Relaxed structures: TiNiGe2

Films of TiNiGe2 with (100) faces were cut to different thicknesses. Each has the bulk's composition, and bare surfaces. Indices refer to the conventional cell of the ordered crystal (P4/nmm). The in-plane lattice was held at the bulk's, and all atoms relaxed.

TiNiGe2 (P4/nmm), relaxed in LDA (CP2K):
{"group": "P4/nmm", "origin": 2, "cell": {"a": 3.635, "c": 8.329}, "sites": [["Ge", "2b", 0.25, 0.75, 0.5], ["Ge", "2c", 0.25, 0.25, 0.1764], ["Ni", "2a", 0.25, 0.75, 0], ["Ti", "2c", 0.25, 0.25, 0.7433]]}

The (100) surface of TiNiGe2 (P4/nmm), 3.7 Å film, relaxed in PBEsol (our DFT code):
8
Lattice="3.6777 0 0 0 8.3878 0 0 0 14.8389" pbc="T T F"
Ge 1.839 8.227 6.148
Ni 0 1.311 6.511
Ge 0 3.705 6.648
Ti 0 6.397 6.838
Ti 1.839 1.991 8.001
Ge 1.839 4.683 8.191
Ni 1.839 7.077 8.327
Ge 0 0.16 8.69

The (100) surface of TiNiGe2 (P4/nmm), 3.7 Å film, relaxed in LDA (CP2K):
8
Lattice="3.635 0 0 0 8.3289 0 0 0 14.8389" pbc="T T F"
Ge 1.818 8.196 6.117
Ni 0 1.297 6.557
Ge 0 3.661 6.708
Ti 0 6.396 6.832
Ti 1.818 1.933 8.007
Ge 1.818 4.668 8.131
Ni 1.818 7.032 8.282
Ge 0 0.133 8.722

The (100) surface of TiNiGe2 (P4/nmm), 5.5 Å film, relaxed in PBEsol (our DFT code):
12
Lattice="3.6777 0 0 0 8.3878 0 0 0 16.6777" pbc="T T F"
Ge 0 4.11 6.44
Ge 1.839 6.995 6.356
Ti 1.839 2.069 6.612
Ni 0 8.383 6.628
Ge 0 1.595 8.339
Ge 1.839 4.221 8.339
Ti 0 6.298 8.339
Ni 1.839 8.337 8.339
Ni 0 8.383 10.05
Ti 1.839 2.069 10.065
Ge 0 4.11 10.238
Ge 1.839 6.995 10.322

The (100) surface of TiNiGe2 (P4/nmm), 5.5 Å film, relaxed in LDA (CP2K):
12
Lattice="3.635 0 0 0 8.3289 0 0 0 16.6777" pbc="T T F"
Ge 1.818 6.958 6.368
Ge 0 4.068 6.453
Ti 1.818 2.056 6.633
Ni 0 8.321 6.665
Ge 0 1.579 8.339
Ge 1.818 4.2 8.339
Ti 0 6.257 8.339
Ni 1.818 8.274 8.339
Ti 1.818 2.056 10.044
Ni 0 8.321 10.013
Ge 0 4.068 10.224
Ge 1.818 6.958 10.309

The (100) surface of TiNiGe2 (P4/nmm), 7.4 Å film, relaxed in PBEsol (our DFT code):
16
Lattice="3.6777 0 0 0 8.3878 0 0 0 18.5166" pbc="T T F"
Ge 1.839 7.215 6.343
Ge 0 4.077 6.447
Ni 0 0.127 6.715
Ti 1.839 1.979 6.67
Ti 0 6.236 8.128
Ge 1.839 4.167 8.246
Ni 1.839 0.057 8.392
Ge 0 1.644 8.496
Ge 1.839 6.744 10.02
Ni 0 8.33 10.125
Ge 0 4.221 10.271
Ti 1.839 2.151 10.389
Ti 0 6.409 11.847
Ni 1.839 8.261 11.801
Ge 1.839 4.31 12.07
Ge 0 1.173 12.173

The (100) surface of TiNiGe2 (P4/nmm), 7.4 Å film, relaxed in LDA (CP2K):
16
Lattice="3.635 0 0 0 8.3289 0 0 0 18.5166" pbc="T T F"
Ge 1.818 7.178 6.373
Ge 0 4.042 6.473
Ti 1.818 1.963 6.701
Ni 0 0.13 6.761
Ti 0 6.189 8.128
Ge 1.818 4.138 8.248
Ni 1.818 0.06 8.405
Ge 0 1.626 8.518
Ge 1.818 6.703 9.999
Ni 0 8.269 10.112
Ge 0 4.19 10.269
Ti 1.818 2.14 10.389
Ti 0 6.366 11.816
Ni 1.818 8.199 11.755
Ge 1.818 4.287 12.044
Ge 0 1.151 12.143
